Relaxed structures: HgTe

Biaxial strain was applied to HgTe in the (0001) plane. Positive strain is tensile. The atoms and the rest of the lattice relaxed, so that the only stress is the imposed one.

HgTe (P3221), relaxed in PBE (our DFT code):
{"group": "P3_221", "cell": {"a": 4.744, "c": 10.404}, "sites": [["Hg", "3a", 0, 0.3137, "1/3"], ["Te", "3b", 0, 0.4891, "5/6"]]}

HgTe (P3221), relaxed in LDA (SIESTA) (doubtful: it relaxed to a cell whose proportions differ from the given one's by over 8%):
{"group": "P3_221", "cell": {"a": 4.256, "c": 10.178}, "sites": [["Hg", "3a", 0, 0.3366, "1/3"], ["Te", "3b", 0, 0.4056, "5/6"]]}

HgTe (P3221), -0.5% biaxial strain in the (0001) plane, relaxed in PBE (our DFT code):
{"group": "P3_221", "cell": {"a": 4.72, "c": 10.428}, "sites": [["Hg", "3a", 0, 0.3175, "1/3"], ["Te", "3b", 0, 0.4866, "5/6"]]}

HgTe (P3221), -0.5% biaxial strain in the (0001) plane, relaxed in r2SCAN (our DFT code):
{"group": "P3_221", "cell": {"a": 4.653, "c": 10.414}, "sites": [["Hg", "3a", 0, 0.3115, "1/3"], ["Te", "3b", 0, 0.487, "5/6"]]}

HgTe (P3221), -0.5% biaxial strain in the (0001) plane, relaxed in LDA (SIESTA) (doubtful: it relaxed to a cell whose proportions differ from the given one's by over 8%):
{"group": "P3_221", "cell": {"a": 4.234, "c": 10.234}, "sites": [["Hg", "3a", 0, 0.3354, "1/3"], ["Te", "3b", 0, 0.4037, "5/6"]]}

HgTe (P3221), +0.5% biaxial strain in the (0001) plane, relaxed in PBE (our DFT code):
{"group": "P3_221", "cell": {"a": 4.768, "c": 10.383}, "sites": [["Hg", "3a", 0, 0.3098, "1/3"], ["Te", "3b", 0, 0.4915, "5/6"]]}

HgTe (P3221), +0.5% biaxial strain in the (0001) plane, relaxed in r2SCAN (our DFT code):
{"group": "P3_221", "cell": {"a": 4.7, "c": 10.363}, "sites": [["Hg", "3a", 0, 0.3048, "1/3"], ["Te", "3b", 0, 0.4914, "5/6"]]}

HgTe (P3221), +0.5% biaxial strain in the (0001) plane, relaxed in LDA (SIESTA) (doubtful: it relaxed to a cell whose proportions differ from the given one's by over 8%):
{"group": "P3_221", "cell": {"a": 4.277, "c": 10.13}, "sites": [["Hg", "3a", 0, 0.3377, "1/3"], ["Te", "3b", 0, 0.4079, "5/6"]]}

HgTe (P3221), +1% biaxial strain in the (0001) plane, relaxed in PBE (our DFT code):
{"group": "P3_221", "cell": {"a": 4.791, "c": 10.364}, "sites": [["Hg", "3a", 0, 0.3059, "1/3"], ["Te", "3b", 0, 0.494, "5/6"]]}

HgTe (P3221), +1% biaxial strain in the (0001) plane, relaxed in r2SCAN (our DFT code):
{"group": "P3_221", "cell": {"a": 4.723, "c": 10.34}, "sites": [["Hg", "3a", 0, 0.3014, "1/3"], ["Te", "3b", 0, 0.4937, "5/6"]]}

HgTe (P3221), +1% biaxial strain in the (0001) plane, relaxed in LDA (SIESTA) (doubtful: it relaxed to a cell whose proportions differ from the given one's by over 8%):
{"group": "P3_221", "cell": {"a": 4.298, "c": 10.078}, "sites": [["Hg", "3a", 0, 0.3385, "1/3"], ["Te", "3b", 0, 0.41, "5/6"]]}

HgTe (P3221), +1% biaxial strain in the (0001) plane, other dimensions held, relaxed in PBE (our DFT code):
{"group": "P3_221", "cell": {"a": 4.791, "c": 10.404}, "sites": [["Hg", "3a", 0, 0.3037, "1/3"], ["Te", "3b", 0, 0.4954, "5/6"]]}

HgTe (P3221), +1% biaxial strain in the (0001) plane, other dimensions held, relaxed in r2SCAN (our DFT code):
{"group": "P3_221", "cell": {"a": 4.723, "c": 10.388}, "sites": [["Hg", "3a", 0, 0.2987, "1/3"], ["Te", "3b", 0, 0.4953, "5/6"]]}

HgTe (P3221), +1% biaxial strain in the (0001) plane, other dimensions held, relaxed in LDA (SIESTA) (doubtful: it relaxed to a cell whose proportions differ from the given one's by over 8%):
{"group": "P3_221", "cell": {"a": 4.298, "c": 10.181}, "sites": [["Hg", "3a", 0, 0.3397, "1/3"], ["Te", "3b", 0, 0.4141, "5/6"]]}
